Relaxed structures: WN2

The amount of V in WN2 was varied, by putting it in place of one W atom in cells of 48, 24 and 12 atoms. In each cell the atoms and the lattice relaxed.

WN2 (Fd-3m), relaxed in SG4 (VASP):
{"group": "Fd-3m", "origin": 2, "cell": {"a": 8.525}, "sites": [["N", "16d", 0, 0, 0.5], ["W", "8b", 0.125, 0.125, 0.625]]}

WN2 (Fd-3m), relaxed in BLYP (Quantum ESPRESSO):
{"group": "Fd-3m", "origin": 2, "cell": {"a": 8.638}, "sites": [["N", "16d", 0, 0, 0.5], ["W", "8b", 0.125, 0.125, 0.625]]}

WN2 (Fd-3m), relaxed in r2SCAN+D3(BJ)-ATM (our DFT code):
{"group": "Fd-3m", "origin": 2, "cell": {"a": 8.494}, "sites": [["N", "16d", 0, 0, 0.5], ["W", "8b", 0.125, 0.125, 0.625]]}

WN2 (Fd-3m), relaxed in LC-ωPBE (our DFT code):
{"group": "Fd-3m", "origin": 2, "cell": {"a": 8.427}, "sites": [["N", "16d", 0, 0, 0.5], ["W", "8b", 0.125, 0.125, 0.625]]}

V substituting for W in WN2 (Fd-3m), 6.25% V, relaxed in r2SCAN (our DFT code):
{"group": "F-43m", "cell": {"a": 16.974}, "sites": [["N", "16e", 0.061, 0.061, 0.939], ["N", "16e", 0.0625, 0.0625, 0.4375], ["N", "48h", 0.0614, 0.1867, 0.8133], ["N", "48h", 0.0625, 0.1875, 0.3125], ["V", "4a", 0, 0, 0], ["W", "4b", 0, 0, 0.5], ["W", "16e", 0.1231, 0.1231, 0.8769], ["W", "16e", 0.125, 0.125, 0.375], ["W", "24g", 0.0002, 0.25, 0.75]]}

V substituting for W in WN2 (Fd-3m), 6.25% V, relaxed in PBEsol (our DFT code):
{"group": "F-43m", "cell": {"a": 16.985}, "sites": [["N", "16e", 0.0609, 0.0609, 0.0609], ["N", "16e", 0.0625, 0.0625, 0.5625], ["N", "48h", 0.0614, 0.1866, 0.1866], ["N", "48h", 0.0625, 0.1875, 0.6875], ["V", "4a", 0, 0, 0], ["W", "4b", 0, 0, 0.5], ["W", "16e", 0.1231, 0.1231, 0.1231], ["W", "16e", 0.125, 0.125, 0.625], ["W", "24g", 0.0002, 0.25, 0.25]]}

V substituting for W in WN2 (Fd-3m), 6.25% V, relaxed in SG4 (VASP):
{"group": "F-43m", "cell": {"a": 17.013}, "sites": [["N", "16e", 0.0608, 0.0608, 0.9392], ["N", "16e", 0.0625, 0.0625, 0.4375], ["N", "48h", 0.0613, 0.1866, 0.8134], ["N", "48h", 0.0625, 0.1875, 0.3125], ["V", "4a", 0, 0, 0], ["W", "4b", 0, 0, 0.5], ["W", "16e", 0.1231, 0.1231, 0.8769], ["W", "16e", 0.125, 0.125, 0.375], ["W", "24g", 0.0002, 0.25, 0.75]]}

V substituting for W in WN2 (Fd-3m), 6.25% V, relaxed in r2SCAN+D3(BJ)-ATM (our DFT code):
{"group": "F-43m", "cell": {"a": 16.956}, "sites": [["N", "16e", 0.1875, 0.1875, 0.1875], ["N", "16e", 0.1891, 0.1891, 0.6891], ["N", "48h", 0.0625, 0.0625, 0.1875], ["N", "48h", 0.0633, 0.0633, 0.6886], ["V", "4d", 0.25, 0.25, 0.75], ["W", "4c", 0.25, 0.25, 0.25], ["W", "16e", 0.125, 0.125, 0.125], ["W", "16e", 0.1269, 0.1269, 0.6269], ["W", "24f", 0, 0, 0.2502]]}

V substituting for W in WN2 (Fd-3m), 6.25% V, relaxed in HSE06 (our DFT code):
{"group": "F-43m", "cell": {"a": 16.922}, "sites": [["N", "16e", 0.0608, 0.0608, 0.0608], ["N", "16e", 0.0625, 0.0625, 0.5625], ["N", "48h", 0.0614, 0.1866, 0.1866], ["N", "48h", 0.0625, 0.1875, 0.6875], ["V", "4a", 0, 0, 0], ["W", "4b", 0, 0, 0.5], ["W", "16e", 0.123, 0.123, 0.123], ["W", "16e", 0.125, 0.125, 0.625], ["W", "24g", 0.0002, 0.25, 0.25]]}

V substituting for W in WN2 (Fd-3m), 12.5% V, spin-polarized, relaxed in r2SCAN (our DFT code):
{"group": "P-43m", "cell": {"a": 8.469}, "sites": [["N", "4e", 0.3782, 0.3782, 0.6218], ["N", "12i", 0.1266, 0.1266, 0.6228], ["V", "1b", 0.5, 0.5, 0.5], ["W", "3d", 0, 0, 0.5], ["W", "4e", 0.2537, 0.2537, 0.7463]]}

V substituting for W in WN2 (Fd-3m), 12.5% V, spin-polarized, relaxed in PBEsol (our DFT code):
{"group": "P-43m", "cell": {"a": 8.474}, "sites": [["N", "4e", 0.3784, 0.3784, 0.6216], ["N", "12i", 0.1267, 0.1267, 0.6227], ["V", "1b", 0.5, 0.5, 0.5], ["W", "3d", 0, 0, 0.5], ["W", "4e", 0.2537, 0.2537, 0.7463]]}

V substituting for W in WN2 (Fd-3m), 12.5% V, spin-polarized, relaxed in r2SCAN+D3(BJ)-ATM (our DFT code):
{"group": "P-43m", "cell": {"a": 8.46}, "sites": [["N", "4e", 0.3782, 0.3782, 0.6218], ["N", "12i", 0.1267, 0.1267, 0.6228], ["V", "1b", 0.5, 0.5, 0.5], ["W", "3d", 0, 0, 0.5], ["W", "4e", 0.2537, 0.2537, 0.7463]]}

V substituting for W in WN2 (Fd-3m), 12.5% V, spin-polarized, relaxed in HSE06 (our DFT code) (doubtful):
{"group": "P-43m", "cell": {"a": 8.442}, "sites": [["N", "4e", 0.3785, 0.3785, 0.6215], ["N", "12i", 0.1268, 0.1268, 0.6227], ["V", "1b", 0.5, 0.5, 0.5], ["W", "3d", 0, 0, 0.5], ["W", "4e", 0.2539, 0.2539, 0.7461]]}

V substituting for W in WN2 (Fd-3m), 25% V, spin-polarized, relaxed in r2SCAN (our DFT code):
{"group": "P-4m2", "cell": {"a": 5.958, "c": 8.447}, "sites": [["N", "4j", 0, 0.2473, 0.1189], ["N", "4k", 0.2509, 0.5, 0.3717], ["V", "1a", 0, 0, 0], ["W", "1c", 0.5, 0.5, 0.5], ["W", "2g", 0, 0.5, 0.2428]]}

V substituting for W in WN2 (Fd-3m), 25% V, spin-polarized, relaxed in PBEsol (our DFT code):
{"group": "P-4m2", "cell": {"a": 5.961, "c": 8.446}, "sites": [["N", "4j", 0, 0.2471, 0.1186], ["N", "4k", 0.251, 0.5, 0.3715], ["V", "1a", 0, 0, 0], ["W", "1c", 0.5, 0.5, 0.5], ["W", "2g", 0, 0.5, 0.2426]]}

V substituting for W in WN2 (Fd-3m), 25% V, spin-polarized, relaxed in BLYP (Quantum ESPRESSO):
{"group": "P-4m2", "cell": {"a": 6.05, "c": 8.576}, "sites": [["N", "4j", 0, 0.247, 0.1188], ["N", "4k", 0.251, 0.5, 0.3716], ["V", "1a", 0, 0, 0], ["W", "1c", 0.5, 0.5, 0.5], ["W", "2g", 0, 0.5, 0.2426]]}

V substituting for W in WN2 (Fd-3m), 25% V, spin-polarized, relaxed in r2SCAN+D3(BJ)-ATM (our DFT code):
{"group": "P-4m2", "cell": {"a": 5.951, "c": 8.437}, "sites": [["N", "4j", 0, 0.2472, 0.1189], ["N", "4k", 0.2509, 0.5, 0.3717], ["V", "1a", 0, 0, 0], ["W", "1c", 0.5, 0.5, 0.5], ["W", "2g", 0, 0.5, 0.2427]]}

V substituting for W in WN2 (Fd-3m), 25% V, spin-polarized, relaxed in LC-ωPBE (our DFT code):
{"group": "P-4m2", "cell": {"a": 5.867, "c": 8.456}, "sites": [["N", "4j", 0, 0.2458, 0.1196], ["N", "4k", 0.2503, 0.5, 0.3725], ["V", "1a", 0, 0, 0], ["W", "1c", 0.5, 0.5, 0.5], ["W", "2g", 0, 0.5, 0.244]]}
